Relaxed structures: MgNiCr4O8

In MgNiCr4O8, every Cr atom was replaced by Sc, Ti, Fe or Co. Each began in the structure of MgNiCr4O8, and the atoms and the lattice relaxed within its symmetry.

MgNiTi4O8 (F-43m), held on the lattice of MgNiCr4O8, relaxed in PBEsol (VASP):
{"group": "F-43m", "cell": {"a": 8.274}, "sites": [["Mg", "4a", 0, 0, 0], ["Ni", "4d", 0.25, 0.25, 0.75], ["O", "16e", 0.1175, 0.1175, 0.6175], ["O", "16e", 0.1351, 0.1351, 0.1351], ["Ti", "16e", 0.1218, 0.1218, 0.3782]]}
